Relaxed structures from a DFT study of interstitial Mo in LiTaO3 (R3c)

They can include metastable forms and reference structures, such as a clean host or a free molecule. Learned potentials proposed many of the starting structures, and made any amorphous part.

A periodic cell (Li38MoO114Ta38, charge +2, atomic moments summing to 1.9 μB), relaxed in r2SCAN:
191
Lattice="7.706 10.3812 4.6005 12.8434 -1.483 -4.6005 -5.1374 11.8642 -4.6005" pbc="T T T"
O 8.441 8.948 -7.538
O 6.151 10.529 -7.534
O 8.594 11.685 -7.535
Li 5.145 8.897 -6.864
Li 7.703 13.363 -6.861
Li 10.284 8.894 -6.418
Ta 10.277 5.95 -6.188
Ta 2.592 10.358 -6.219
Ta 7.708 10.378 -6.18
Ta 10.276 14.83 -6.185
O 12.201 3.018 -5.233
O 9.284 4.63 -5.231
O 6.796 5.733 -5.233
O 11.929 5.737 -5.242
O 4.501 7.472 -5.234
O 9.646 7.468 -5.196
O 1.535 9.069 -5.243
O 6.703 9.06 -5.235
O 11.827 9.065 -5.183
O -0.979 10.238 -5.192
O 4.209 10.183 -5.225
O 9.345 10.166 -5.198
O 1.883 11.9 -5.212
O 7.073 11.906 -5.226
O 12.185 11.935 -5.23
O 4.145 13.509 -5.241
O 9.269 13.511 -5.232
O 6.79 14.626 -5.235
O 11.928 14.631 -5.24
O 9.634 16.361 -5.225
O 11.847 17.956 -5.223
Li 10.277 2.968 -4.582
Li 2.593 7.416 -4.577
Li 7.714 7.425 -4.581
Li 12.852 7.424 -4.586
Li 5.157 11.856 -4.581
Li 10.272 11.868 -4.575
Li 7.711 16.314 -4.577
Li 12.846 16.307 -4.573
Mo -0.003 11.87 -4.209
Ta 10.28 -0.006 -3.885
Ta 7.725 4.467 -3.896
Ta 12.862 4.462 -3.892
Ta 0.005 8.815 -3.912
Ta 5.137 8.895 -3.882
Li -2.65 10.36 -3.871
Ta 7.711 13.342 -3.886
Ta 12.839 13.348 -3.886
Ta -2.646 13.399 -3.92
Ta 2.641 13.406 -3.915
Ta 10.281 17.78 -3.894
Ta 15.391 17.801 -3.892
Ta 10.288 8.905 -3.805
O 8.629 -0.199 -2.912
O 5.793 1.544 -2.933
O 10.924 1.53 -2.925
O 3.574 3.134 -2.912
O 8.719 3.138 -2.936
O 13.855 3.128 -2.94
O 11.202 4.248 -2.934
O 6.064 4.257 -2.929
O 3.218 5.988 -2.923
O 8.349 5.993 -2.925
O 13.494 5.985 -2.927
O 0.98 7.538 -2.923
O 6.141 7.582 -2.925
O 11.271 7.565 -2.888
O 3.478 8.683 -2.939
O 8.621 8.711 -2.898
O 13.769 8.69 -2.923
O -1.676 8.805 -2.935
O 0.724 10.357 -2.902
O 5.768 10.44 -2.935
O 10.936 10.44 -2.893
O 16.064 10.437 -2.921
O -1.719 11.907 -2.926
O 3.554 12.041 -2.927
O 8.718 12.035 -2.927
O 13.852 12.04 -2.925
O 6.057 13.145 -2.94
O 11.197 13.156 -2.921
O 16.348 13.163 -2.917
O 0.953 13.258 -2.899
O -1.916 14.848 -2.922
O 3.265 14.908 -2.935
O 8.354 14.884 -2.926
O 13.485 14.896 -2.937
O 1.025 16.481 -2.93
O 6.148 16.478 -2.927
O 11.287 16.477 -2.924
O 16.425 16.494 -2.937
O 3.504 17.612 -2.92
O 8.636 17.592 -2.925
O 13.773 17.613 -2.919
O 10.918 19.327 -2.919
Li 7.713 1.508 -2.319
Li -0.005 5.918 -2.254
Li 10.274 5.935 -2.277
Li 15.422 5.935 -2.284
Li 5.141 5.953 -2.273
Li 7.7 10.395 -2.294
Li 12.861 10.391 -2.28
Li 5.167 14.838 -2.257
Li 10.284 14.835 -2.269
Li 15.407 14.847 -2.282
Li 7.741 19.278 -2.326
Li 2.611 10.368 -2.247
Li -0.002 14.888 -2.239
Ta -0.039 2.976 -1.61
Ta 5.161 3.012 -1.618
Ta 10.305 2.98 -1.616
Ta 2.582 7.422 -1.575
Ta 7.701 7.422 -1.576
Ta 12.862 7.415 -1.574
Ta 17.972 7.42 -1.586
Ta 0.002 11.872 -1.564
Ta 5.114 11.88 -1.6
Ta 10.28 11.89 -1.572
Ta 15.429 11.886 -1.597
Ta 2.575 16.323 -1.589
Ta 7.726 16.3 -1.601
Ta 12.847 16.308 -1.579
O 1.953 0.011 -0.628
O 4.177 1.627 -0.618
O 1.648 2.75 -0.643
O 6.802 2.767 -0.644
O 4.493 4.497 -0.624
O 9.635 4.502 -0.633
O 1.568 6.096 -0.628
O 6.695 6.095 -0.627
O 11.853 6.09 -0.622
O 4.219 7.211 -0.621
O 9.353 7.21 -0.625
O 14.506 7.21 -0.62
O 17.336 8.948 -0.616
O 1.931 8.95 -0.629
O 7.046 8.958 -0.632
O 12.217 8.955 -0.632
O 19.542 10.545 -0.629
O 4.137 10.552 -0.632
O 9.266 10.562 -0.629
O 14.416 10.554 -0.634
O 1.661 11.665 -0.622
O 6.782 11.681 -0.638
O 11.93 11.679 -0.626
O 17.063 11.656 -0.622
O 4.497 13.414 -0.631
O 9.631 13.417 -0.62
O 14.781 13.409 -0.628
O 1.577 15.008 -0.629
O 6.709 15.001 -0.629
O 11.847 14.997 -0.614
O 4.226 16.119 -0.627
O 9.359 16.119 -0.622
O 7.045 17.848 -0.633
O 1.951 17.867 -0.63
O 4.177 19.516 -0.61
O 1.652 20.563 -0.632
Li 10.283 8.913 -0.112
Li 2.571 4.47 0.019
Li 7.702 4.477 0.017
Li 5.127 8.904 0.031
Li 15.415 8.902 0.005
Li 2.57 13.356 -0.012
Li 7.713 13.372 0.017
Li 12.856 13.357 0.008
Li 5.109 17.803 -0.009
Ta 5.142 5.938 0.721
Ta 10.274 5.904 0.691
Ta 2.566 10.397 0.718
Ta 7.661 10.429 0.669
Ta 12.882 10.403 0.688
Ta 10.276 14.843 0.725
Ta 5.137 14.862 0.706
O 10.958 7.466 1.648
O 8.681 9.045 1.626
O 11.188 10.212 1.628
O 3.492 5.713 1.669
O 5.777 7.468 1.677
O 3.578 9.068 1.674
O 13.844 9.07 1.671
O 6.056 10.186 1.675
O 8.347 11.912 1.671
O 6.14 13.518 1.669
O 8.629 14.625 1.679
O 5.792 16.396 1.658
Li 7.676 7.411 2.321
Li 5.125 11.869 2.333
Li 10.267 11.888 2.279
Ta 10.236 8.91 2.801
Li 7.687 10.382 4.586

A periodic cell (Li38MoO114Ta38), relaxed in r2SCAN:
191
Lattice="7.706 10.3812 4.6005 12.8434 -1.483 -4.6005 -5.1374 11.8642 -4.6005" pbc="T T T"
Li 7.712 10.38 -9.165
O 8.366 8.947 -7.519
O 6.149 10.536 -7.536
O 8.625 11.668 -7.525
Li 5.161 8.898 -6.881
Li 10.284 8.905 -6.862
Li 7.7 13.354 -6.862
Ta 10.302 5.917 -6.184
Ta 2.575 10.415 -6.177
Ta 7.721 10.404 -6.199
Ta 10.258 14.811 -6.147
O -0.92 10.183 -5.25
O 12.204 3.005 -5.233
O 9.302 4.608 -5.218
O 6.809 5.716 -5.231
O 11.967 5.727 -5.238
O 4.513 7.46 -5.243
O 9.653 7.452 -5.223
O 1.559 9.078 -5.245
O 6.711 9.054 -5.25
O 11.824 9.081 -5.245
O 4.233 10.204 -5.242
O 9.35 10.177 -5.221
O 1.92 11.938 -5.233
O 7.055 11.908 -5.221
O 12.184 11.921 -5.234
O 4.132 13.542 -5.234
O 9.26 13.489 -5.209
O 6.793 14.611 -5.213
O 11.922 14.633 -5.231
O 9.636 16.353 -5.158
O 11.845 17.963 -5.158
Li 2.568 7.419 -4.825
Li 10.309 2.97 -4.564
Li 7.728 7.399 -4.574
Li 12.748 7.461 -4.611
Li 0 11.889 -4.576
Li 5.13 11.898 -4.583
Li 10.272 11.859 -4.564
Li 7.698 16.301 -4.581
Li 12.858 16.31 -4.578
Ta 10.284 0.007 -3.887
Ta 7.716 4.41 -3.906
Ta 12.964 4.448 -3.946
Ta -0.041 8.933 -3.928
Ta 5.191 8.916 -3.929
Ta 10.28 8.89 -3.891
Ta 7.69 13.338 -3.863
Ta 12.847 13.335 -3.887
Ta -2.565 13.356 -3.891
Ta 2.592 13.374 -3.906
Ta 15.428 17.786 -3.863
Ta 10.275 17.795 -3.774
O 3.286 5.946 -3.008
O 0.947 7.529 -3.015
O 6.151 7.585 -2.953
O 3.48 8.768 -3.015
O 0.631 10.433 -2.953
O 8.626 -0.204 -2.938
O 5.783 1.544 -2.91
O 10.929 1.521 -2.924
O 3.566 3.113 -2.93
O 8.733 3.121 -2.935
O 13.85 3.103 -2.914
O 6.063 4.237 -2.936
O 11.262 4.238 -2.909
O 8.349 5.969 -2.936
O 13.583 6.04 -2.893
O 11.295 7.57 -2.931
O -1.653 8.701 -2.931
O 8.633 8.691 -2.942
O 13.742 8.697 -2.915
O 5.794 10.43 -2.932
O 10.929 10.425 -2.924
O 16.017 10.371 -2.902
O -1.568 12.03 -2.943
O 3.572 12.031 -2.935
O 8.703 12.01 -2.918
O 13.834 12.021 -2.921
O 0.93 13.146 -2.936
O 6.045 13.135 -2.912
O 11.189 13.136 -2.936
O 16.318 13.119 -2.934
O -1.93 14.896 -2.931
O 3.204 14.901 -2.937
O 8.338 14.875 -2.921
O 13.491 14.879 -2.937
O 0.974 16.537 -2.907
O 6.141 16.47 -2.937
O 11.263 16.453 -2.873
O 16.426 16.464 -2.911
O 3.496 17.602 -2.924
O 8.618 17.613 -2.873
O 13.774 17.581 -2.92
O 10.944 19.325 -2.875
Li 7.724 1.502 -2.273
Li -0.015 5.89 -2.302
Li 5.189 5.941 -2.304
Li 10.302 5.916 -2.3
Li 2.536 10.42 -2.309
Li 7.708 10.368 -2.261
Li 12.854 10.379 -2.263
Li 5.109 14.837 -2.272
Li 10.263 14.808 -2.28
Li 15.418 14.8 -2.271
Li -0.001 14.864 -2.301
Li 7.695 19.301 -2.279
Ta 2.574 7.413 -1.914
Li 15.41 5.93 -1.711
Ta -0.027 2.961 -1.599
Ta 5.134 3.001 -1.582
Ta 10.318 3.017 -1.616
Ta 7.725 7.393 -1.598
Ta 5.112 11.845 -1.582
Ta 10.29 11.841 -1.599
Ta 15.437 11.792 -1.62
Ta 0.009 11.888 -1.597
Ta 2.497 16.327 -1.62
Ta 7.675 16.3 -1.575
Ta 12.87 16.292 -1.575
Ta 5.112 20.762 -1.597
Ta 12.837 7.441 -1.548
Ta 18.007 7.408 -1.545
O 1.622 5.952 -0.738
O 4.323 7.351 -0.746
O 1.759 8.961 -0.745
O 1.925 0.043 -0.622
O 4.133 1.67 -0.621
O 1.635 2.735 -0.643
O 6.77 2.787 -0.62
O 4.466 4.54 -0.638
O 9.631 4.515 -0.635
O 6.706 6.101 -0.636
O 11.851 6.088 -0.631
O 9.371 7.215 -0.635
O 14.483 7.206 -0.56
O 7.094 8.948 -0.644
O 17.33 8.938 -0.628
O 12.189 8.964 -0.609
O 4.111 10.499 -0.638
O 9.279 10.544 -0.62
O 14.393 10.538 -0.612
O 19.547 10.523 -0.634
O 6.763 11.641 -0.622
O 17.078 11.645 -0.634
O 1.638 11.654 -0.636
O 11.925 11.665 -0.62
O 4.477 13.369 -0.619
O 9.623 13.389 -0.648
O 14.803 13.379 -0.634
O 1.549 14.98 -0.635
O 6.683 14.972 -0.63
O 11.859 14.962 -0.639
O 4.186 16.084 -0.634
O 9.342 16.091 -0.643
O 7.029 17.843 -0.64
O 1.933 17.858 -0.612
O 4.143 19.435 -0.619
O 1.672 20.555 -0.608
Li 2.572 4.348 -0.011
Li 7.68 4.478 0.037
Li 10.273 8.902 0.037
Li 15.408 8.909 0.023
Li 5.23 8.959 -0.003
Li 2.556 13.309 0.032
Li 7.683 13.333 0.026
Li 12.88 13.334 0.015
Li 5.11 17.771 0.016
Mo 2.577 7.423 0.541
Ta 10.266 5.935 0.712
Ta 5.069 6.048 0.651
Ta 2.506 10.262 0.651
Ta 7.699 10.378 0.71
Ta 12.845 10.4 0.738
Ta 5.099 14.839 0.695
Ta 10.264 14.774 0.671
O 3.385 5.78 1.713
O 5.804 7.479 1.687
O 10.92 7.471 1.664
O 3.588 8.945 1.714
O 8.703 9.051 1.677
O 13.852 9.07 1.678
O 6.05 10.161 1.672
O 11.187 10.185 1.682
O 8.347 11.908 1.658
O 6.131 13.513 1.665
O 8.632 14.613 1.65
O 5.775 16.358 1.665
Li 7.704 7.406 2.338
Li 5.11 11.846 2.301
Li 10.263 11.866 2.339

A periodic cell (Li38MoO114Ta38, charge +6), relaxed in r2SCAN:
191
Lattice="7.706 10.3812 4.6005 12.8434 -1.483 -4.6005 -5.1374 11.8642 -4.6005" pbc="T T T"
O 8.467 8.958 -7.534
O 6.169 10.515 -7.529
O 8.597 11.688 -7.508
Li 5.211 8.851 -6.866
Li 7.669 13.365 -6.825
Li 10.266 8.858 -6.429
Ta 2.655 10.2 -6.355
Ta 10.32 5.967 -6.214
Ta 7.697 10.346 -6.154
Ta 10.285 14.76 -6.214
O 4.1 13.468 -5.269
O 12.224 2.999 -5.234
O 9.316 4.627 -5.244
O 6.808 5.728 -5.241
O 11.94 5.719 -5.242
O 4.501 7.474 -5.24
O 9.662 7.464 -5.204
O 6.693 9.046 -5.223
O 11.845 9.039 -5.2
O 1.543 9.082 -5.207
O 4.179 10.184 -5.222
O 9.368 10.152 -5.214
O -0.849 10.424 -5.187
O 1.677 11.872 -5.227
O 7.073 11.886 -5.214
O 12.169 11.91 -5.237
O 9.257 13.49 -5.234
O 6.77 14.601 -5.236
O 11.927 14.599 -5.246
O 9.621 16.312 -5.239
O 11.847 17.929 -5.235
Li 10.303 2.93 -4.615
Li 2.642 7.382 -4.568
Li 7.704 7.414 -4.572
Li 5.156 11.823 -4.615
Li 7.671 16.297 -4.61
Li 12.853 16.298 -4.574
Li 12.858 7.388 -4.538
Mo 0.032 11.86 -4.48
Li 10.245 11.863 -4.539
Ta 7.813 4.491 -3.965
Ta 10.269 17.666 -3.972
Ta 10.284 -0.024 -3.884
Ta 12.882 4.437 -3.895
Ta 0.035 8.702 -3.924
Ta 5.118 8.9 -3.867
Li -2.65 10.377 -3.905
Ta 7.687 13.322 -3.885
Ta -2.742 13.412 -3.932
Ta 12.851 13.373 -3.863
Ta 2.724 13.479 -3.932
Ta 15.413 17.804 -3.874
Ta 10.248 8.888 -3.79
O 0.599 10.514 -3.059
O -1.513 11.968 -3.059
O 0.856 13.043 -3.063
O -1.651 8.831 -2.953
O 6.029 13.146 -2.951
O 16.454 16.493 -2.95
O 8.615 -0.226 -2.892
O 5.793 1.533 -2.93
O 10.899 1.511 -2.916
O 3.589 3.114 -2.889
O 8.714 3.142 -2.94
O 13.854 3.091 -2.947
O 11.2 4.234 -2.926
O 6.093 4.309 -2.929
O 3.211 5.987 -2.913
O 8.351 6.003 -2.935
O 13.49 5.964 -2.921
O 0.969 7.52 -2.888
O 6.128 7.588 -2.922
O 11.273 7.57 -2.888
O 3.455 8.67 -2.939
O 8.606 8.708 -2.89
O 13.769 8.677 -2.928
O 5.743 10.448 -2.944
O 10.925 10.422 -2.896
O 16.049 10.426 -2.928
O 3.505 12.028 -2.947
O 8.708 12.031 -2.921
O 13.856 12.035 -2.933
O 11.206 13.136 -2.921
O 16.353 13.152 -2.915
O -1.898 14.816 -2.948
O 3.275 14.893 -2.905
O 8.348 14.874 -2.917
O 13.505 14.892 -2.937
O 1.034 16.45 -2.93
O 11.307 16.447 -2.936
O 6.153 16.494 -2.921
O 3.493 17.588 -2.914
O 8.655 17.576 -2.929
O 13.804 17.605 -2.907
O 10.969 19.251 -2.93
Li 7.751 1.507 -2.464
Li 7.724 19.225 -2.482
Li 15.429 5.905 -2.324
Li 5.136 6.014 -2.281
Li 10.28 5.952 -2.278
Li 2.581 10.359 -2.264
Li 7.674 10.391 -2.332
Li 12.858 10.381 -2.287
Li 0.001 14.849 -2.262
Li 10.299 14.801 -2.271
Li 15.42 14.854 -2.319
Li 0.003 5.87 -2.217
Li 5.198 14.857 -2.223
Ta 5.242 3.119 -1.751
Ta -0.06 2.955 -1.637
Ta 10.312 3.004 -1.645
Ta 7.675 7.405 -1.565
Ta 12.869 7.396 -1.578
Ta 17.989 7.4 -1.579
Ta 5.056 11.889 -1.624
Ta 10.266 11.877 -1.575
Ta 15.426 11.882 -1.595
Ta 2.557 16.336 -1.555
Ta 7.745 16.27 -1.631
Ta 12.848 16.312 -1.568
Ta 2.608 7.416 -1.545
Ta -0.006 11.858 -1.443
O 1.7 2.719 -0.688
O 1.914 8.963 -0.653
O 6.747 11.698 -0.655
O 1.56 14.977 -0.651
O 7.043 17.892 -0.662
O 1.97 -0.004 -0.604
O 4.302 1.427 -0.597
O 6.773 2.734 -0.611
O 4.496 4.446 -0.614
O 9.627 4.48 -0.611
O 1.576 6.089 -0.615
O 6.678 6.076 -0.633
O 11.836 6.096 -0.616
O 4.227 7.195 -0.608
O 9.333 7.201 -0.618
O 14.508 7.186 -0.611
O 12.223 8.94 -0.626
O 17.34 8.921 -0.606
O 7.025 8.956 -0.644
O 19.552 10.534 -0.61
O 4.11 10.55 -0.644
O 9.246 10.555 -0.623
O 14.407 10.554 -0.629
O 17.058 11.626 -0.617
O 1.649 11.681 -0.626
O 11.916 11.652 -0.621
O 4.493 13.418 -0.633
O 9.645 13.411 -0.616
O 14.788 13.405 -0.619
O 6.703 15.017 -0.631
O 11.858 14.995 -0.602
O 4.216 16.115 -0.616
O 9.355 16.116 -0.602
O 1.956 17.872 -0.618
O 4.23 19.538 -0.597
O 1.667 20.545 -0.637
Li 10.281 8.906 -0.315
Li 15.405 8.896 -0.121
Li 12.857 13.33 -0.113
Li 5.094 17.804 -0.054
Li 2.586 4.468 -0.015
Li 7.693 4.516 0.023
Li 5.123 8.887 0.032
Li 20.492 8.873 -0.017
Li 7.716 13.397 -0.017
Li 2.582 13.363 0.063
Ta 7.585 10.469 0.604
Ta 5.137 5.903 0.738
Ta 10.261 5.903 0.695
Ta 2.588 10.358 0.74
Ta 12.871 10.385 0.67
Ta 10.279 14.841 0.726
Ta 5.135 14.869 0.706
O 8.584 9.016 1.617
O 3.484 5.681 1.663
O 5.764 7.436 1.686
O 10.939 7.475 1.68
O 3.572 9.04 1.678
O 13.846 9.048 1.67
O 6.024 10.17 1.661
O 11.183 10.207 1.654
O 8.327 11.887 1.664
O 6.141 13.512 1.676
O 8.643 14.6 1.682
O 5.814 16.399 1.65
Li 10.224 11.91 2.142
Li 7.607 7.358 2.31
Li 5.096 11.855 2.328
Ta 10.084 8.923 2.691

A periodic cell (Li38MoO114Ta38, charge +1, atomic moments summing to 0.9 μB), relaxed in r2SCAN:
191
Lattice="7.706 10.3812 4.6005 12.8434 -1.483 -4.6005 -5.1374 11.8642 -4.6005" pbc="T T T"
Li 7.716 10.384 -9.155
O 8.363 8.945 -7.515
O 6.146 10.543 -7.531
O 8.626 11.67 -7.524
Li 5.155 8.9 -6.882
Li 10.279 8.905 -6.865
Li 7.695 13.354 -6.857
Ta 10.271 5.919 -6.192
Ta 2.568 10.411 -6.171
Ta 7.721 10.407 -6.2
Ta 10.255 14.822 -6.172
O 12.191 3.005 -5.235
O 9.286 4.6 -5.219
O 6.801 5.715 -5.227
O 11.931 5.716 -5.24
O 4.506 7.46 -5.236
O 9.639 7.453 -5.224
O 1.557 9.074 -5.238
O 6.711 9.056 -5.24
O 11.815 9.076 -5.241
O -0.926 10.179 -5.248
O 4.226 10.196 -5.237
O 9.347 10.177 -5.217
O 1.912 11.932 -5.221
O 7.057 11.914 -5.225
O 12.175 11.925 -5.234
O 4.129 13.509 -5.22
O 9.263 13.513 -5.224
O 6.782 14.616 -5.224
O 11.916 14.638 -5.249
O 9.647 16.358 -5.174
O 11.857 17.967 -5.155
Li 2.559 7.407 -4.855
Li 10.251 2.941 -4.579
Li 7.723 7.393 -4.577
Li 12.729 7.445 -4.633
Li -0.012 11.883 -4.577
Li 5.131 11.875 -4.568
Li 10.265 11.867 -4.568
Li 7.702 16.302 -4.578
Li 12.856 16.309 -4.572
Ta 10.275 0.011 -3.878
Ta 7.705 4.404 -3.905
Ta 12.808 4.394 -3.933
Ta -0.048 8.934 -3.926
Ta 5.196 8.915 -3.931
Ta 10.274 8.888 -3.891
Ta 7.687 13.341 -3.867
Ta 12.837 13.341 -3.888
Ta -2.563 13.362 -3.893
Ta 2.557 13.364 -3.881
Ta 15.421 17.791 -3.864
Ta 10.271 17.796 -3.775
O 3.261 5.946 -2.995
O 0.941 7.526 -3.014
O 3.483 8.776 -2.993
O 0.619 10.439 -2.954
O 8.625 -0.198 -2.925
O 5.777 1.535 -2.913
O 10.925 1.54 -2.93
O 3.563 3.114 -2.925
O 8.721 3.113 -2.925
O 13.828 3.132 -2.918
O 6.055 4.233 -2.93
O 11.205 4.252 -2.924
O 8.338 5.967 -2.933
O 13.587 5.974 -2.95
O 6.134 7.581 -2.932
O 11.293 7.557 -2.945
O -1.66 8.697 -2.93
O 8.625 8.686 -2.935
O 13.747 8.673 -2.924
O 5.791 10.433 -2.934
O 10.924 10.417 -2.921
O 16.021 10.389 -2.906
O -1.576 12.04 -2.936
O 3.561 12.031 -2.925
O 8.704 12.017 -2.928
O 13.826 12.026 -2.926
O 6.044 13.132 -2.914
O 11.183 13.138 -2.936
O 16.316 13.123 -2.936
O 0.908 13.154 -2.928
O -1.934 14.922 -2.949
O 3.202 14.892 -2.933
O 8.334 14.878 -2.93
O 13.48 14.883 -2.938
O 0.981 16.508 -2.914
O 6.139 16.466 -2.94
O 11.257 16.455 -2.873
O 16.415 16.454 -2.919
O 3.493 17.588 -2.931
O 8.616 17.61 -2.878
O 13.771 17.581 -2.919
O 10.936 19.328 -2.881
Li 7.699 1.492 -2.272
Li -0.033 5.905 -2.315
Li 5.165 5.925 -2.294
Li 10.273 5.928 -2.278
Li 2.525 10.432 -2.32
Li 7.705 10.375 -2.267
Li 12.855 10.372 -2.271
Li 5.114 14.83 -2.272
Li 10.255 14.81 -2.282
Li 15.405 14.794 -2.27
Li -0.013 14.859 -2.281
Li 7.692 19.297 -2.281
Ta 2.569 7.434 -1.923
Li 15.445 5.911 -1.705
Ta -0.008 2.931 -1.611
Ta 5.131 2.997 -1.578
Ta 10.269 2.964 -1.573
Ta 7.727 7.395 -1.607
Ta 12.839 7.433 -1.57
Ta 5.112 11.85 -1.583
Ta 10.287 11.839 -1.599
Ta 15.428 11.791 -1.621
Ta -0.007 11.883 -1.587
Ta 2.543 16.319 -1.589
Ta 7.67 16.297 -1.574
Ta 12.864 16.292 -1.572
Ta 5.109 20.765 -1.596
Ta 18.012 7.419 -1.531
O 1.722 8.981 -0.76
O 4.277 7.262 -0.697
O 1.924 0.054 -0.626
O 4.129 1.662 -0.621
O 1.636 2.755 -0.639
O 6.777 2.773 -0.622
O 4.481 4.526 -0.624
O 9.627 4.499 -0.634
O 1.601 6.065 -0.649
O 6.716 6.088 -0.619
O 11.845 6.077 -0.649
O 9.366 7.207 -0.64
O 14.485 7.186 -0.588
O 7.082 8.939 -0.634
O 12.196 8.934 -0.617
O 17.334 8.943 -0.615
O 4.114 10.491 -0.643
O 9.269 10.54 -0.626
O 14.386 10.531 -0.62
O 19.55 10.532 -0.625
O 6.76 11.639 -0.62
O 17.069 11.639 -0.632
O 1.634 11.673 -0.639
O 11.919 11.652 -0.623
O 4.476 13.37 -0.617
O 9.619 13.383 -0.639
O 14.794 13.378 -0.63
O 1.55 14.989 -0.633
O 6.681 14.969 -0.629
O 11.851 14.966 -0.631
O 4.202 16.089 -0.631
O 9.335 16.083 -0.646
O 7.028 17.841 -0.641
O 1.931 17.855 -0.622
O 4.14 19.435 -0.621
O 1.681 20.562 -0.603
Li 2.566 4.399 -0.02
Li 7.702 4.454 0.037
Li 5.228 8.948 0.012
Li 10.275 8.896 0.034
Li 15.4 8.898 0.019
Li 2.554 13.32 0.041
Li 7.677 13.33 0.012
Li 12.87 13.329 0.016
Li 5.117 17.777 0.017
Mo 2.576 7.539 0.551
Ta 2.514 10.289 0.632
Ta 10.274 5.932 0.711
Ta 5.159 5.998 0.691
Ta 7.696 10.367 0.703
Ta 12.847 10.395 0.736
Ta 5.11 14.824 0.712
Ta 10.257 14.771 0.675
O 3.409 5.84 1.662
O 5.814 7.473 1.696
O 10.914 7.465 1.664
O 3.606 8.975 1.73
O 8.701 9.049 1.676
O 13.852 9.063 1.676
O 6.053 10.161 1.676
O 11.186 10.172 1.672
O 8.349 11.908 1.664
O 6.134 13.501 1.669
O 8.627 14.624 1.667
O 5.77 16.352 1.668
Li 7.72 7.4 2.348
Li 5.1 11.844 2.308
Li 10.278 11.857 2.333
